Relaxed structures: PdCuSn

Films of PdCuSn with (001) faces were cut to different thicknesses. Each has the bulk's composition, and bare surfaces. Indices refer to the conventional cell of the ordered crystal (I4/mmm). The in-plane lattice was held at the bulk's, and all atoms relaxed.

PdCuSn (I4/mmm), relaxed in r2SCAN:
{"group": "I4/mmm", "cell": {"a": 3.855, "c": 13.42}, "sites": [["Cu", "4c", 0, 0.5, 0], ["Pd", "4e", 0, 0, 0.1313], ["Sn", "4e", 0, 0, 0.3355]]}

PdCuSn (I4/mmm), relaxed in r2SCAN+SOC:
{"group": "I4/mmm", "cell": {"a": 3.855, "c": 13.412}, "sites": [["Cu", "4c", 0, 0.5, 0], ["Pd", "4e", 0, 0, 0.1314], ["Sn", "4e", 0, 0, 0.3356]]}

The (001) surface of PdCuSn (I4/mmm), 6.8 Å film, relaxed in r2SCAN:
6
Lattice="3.8541 0 0 0 3.8541 0 0 0 17.5318" pbc="T T F"
Sn 0 0 6.666
Pd 1.927 1.927 6.959
Cu 1.927 0 8.766
Cu 0 1.927 8.766
Pd 1.927 1.927 10.573
Sn 0 0 10.865

The (001) surface of PdCuSn (I4/mmm), 6.8 Å film, relaxed in PBEsol:
6
Lattice="3.8067 0 0 0 3.8067 0 0 0 17.5318" pbc="T T F"
Sn 0 0 6.638
Pd 1.903 1.903 6.961
Cu 1.903 0 8.766
Cu 0 1.903 8.766
Pd 1.903 1.903 10.571
Sn 0 0 10.894

The (001) surface of PdCuSn (I4/mmm), 6.8 Å film, relaxed in r2SCAN+SOC:
6
Lattice="3.8546 0 0 0 3.8546 0 0 0 17.5318" pbc="T T F"
Sn 0 0 6.674
Pd 1.927 1.927 6.961
Cu 1.927 0 8.766
Cu 0 1.927 8.766
Pd 1.927 1.927 10.571
Sn 0 0 10.858

The (001) surface of PdCuSn (I4/mmm), 13.5 Å film, relaxed in r2SCAN:
12
Lattice="3.8541 0 0 0 3.8541 0 0 0 24.294" pbc="T T F"
Sn 0 0 6.624
Pd 1.927 1.927 6.983
Cu 1.927 0 8.776
Cu 0 1.927 8.776
Pd 1.927 1.927 10.555
Sn 0 0 11
Sn 1.927 1.927 13.294
Pd 0 0 13.739
Cu 1.927 0 15.518
Cu 0 1.927 15.518
Pd 0 0 17.311
Sn 1.927 1.927 17.67

The (001) surface of PdCuSn (I4/mmm), 13.5 Å film, relaxed in PBEsol:
12
Lattice="3.8067 0 0 0 3.8067 0 0 0 24.294" pbc="T T F"
Sn 0 0 6.525
Pd 1.903 1.903 6.952
Cu 1.903 0 8.735
Cu 0 1.903 8.735
Pd 1.903 1.903 10.501
Sn 0 0 11.046
Sn 1.903 1.903 13.248
Pd 0 0 13.793
Cu 1.903 0 15.559
Cu 0 1.903 15.559
Pd 0 0 17.342
Sn 1.903 1.903 17.769

The (001) surface of PdCuSn (I4/mmm), 13.5 Å film, relaxed in r2SCAN+SOC:
12
Lattice="3.8546 0 0 0 3.8546 0 0 0 24.294" pbc="T T F"
Sn 0 0 6.641
Pd 1.927 1.927 6.99
Cu 1.927 0 8.782
Cu 0 1.927 8.782
Pd 1.927 1.927 10.56
Sn 0 0 10.995
Sn 1.927 1.927 13.299
Pd 0 0 13.734
Cu 1.927 0 15.512
Cu 0 1.927 15.512
Pd 0 0 17.304
Sn 1.927 1.927 17.653

The (001) surface of PdCuSn (I4/mmm), 20.3 Å film, relaxed in r2SCAN:
18
Lattice="3.8541 0 0 0 3.8541 0 0 0 31.0561" pbc="T T F"
Sn 0 0 6.727
Pd 1.927 1.927 7.063
Cu 1.927 0 8.851
Cu 0 1.927 8.851
Pd 1.927 1.927 10.633
Sn 0 0 11.017
Sn 1.927 1.927 13.37
Pd 0 0 13.753
Cu 1.927 0 15.528
Cu 0 1.927 15.528
Pd 0 0 17.303
Sn 1.927 1.927 17.687
Sn 0 0 20.039
Pd 1.927 1.927 20.423
Cu 1.927 0 22.205
Cu 0 1.927 22.205
Pd 1.927 1.927 23.993
Sn 0 0 24.329

The (001) surface of PdCuSn (I4/mmm), 20.3 Å film, relaxed in PBEsol:
18
Lattice="3.8067 0 0 0 3.8067 0 0 0 31.0561" pbc="T T F"
Sn 0 0 6.549
Pd 1.903 1.903 6.972
Cu 1.903 0 8.749
Cu 0 1.903 8.749
Pd 1.903 1.903 10.511
Sn 0 0 11.034
Sn 1.903 1.903 13.261
Pd 0 0 13.77
Cu 1.903 0 15.528
Cu 0 1.903 15.528
Pd 0 0 17.286
Sn 1.903 1.903 17.795
Sn 0 0 20.022
Pd 1.903 1.903 20.545
Cu 1.903 0 22.307
Cu 0 1.903 22.307
Pd 1.903 1.903 24.084
Sn 0 0 24.508

The (001) surface of PdCuSn (I4/mmm), 20.3 Å film, relaxed in r2SCAN+SOC:
18
Lattice="3.8546 0 0 0 3.8546 0 0 0 31.0561" pbc="T T F"
Sn 0 0 6.725
Pd 1.927 1.927 7.06
Cu 1.927 0 8.848
Cu 0 1.927 8.848
Pd 1.927 1.927 10.63
Sn 0 0 11.017
Sn 1.927 1.927 13.368
Pd 0 0 13.753
Cu 1.927 0 15.528
Cu 0 1.927 15.528
Pd 0 0 17.303
Sn 1.927 1.927 17.689
Sn 0 0 20.039
Pd 1.927 1.927 20.426
Cu 1.927 0 22.208
Cu 0 1.927 22.208
Pd 1.927 1.927 23.996
Sn 0 0 24.331
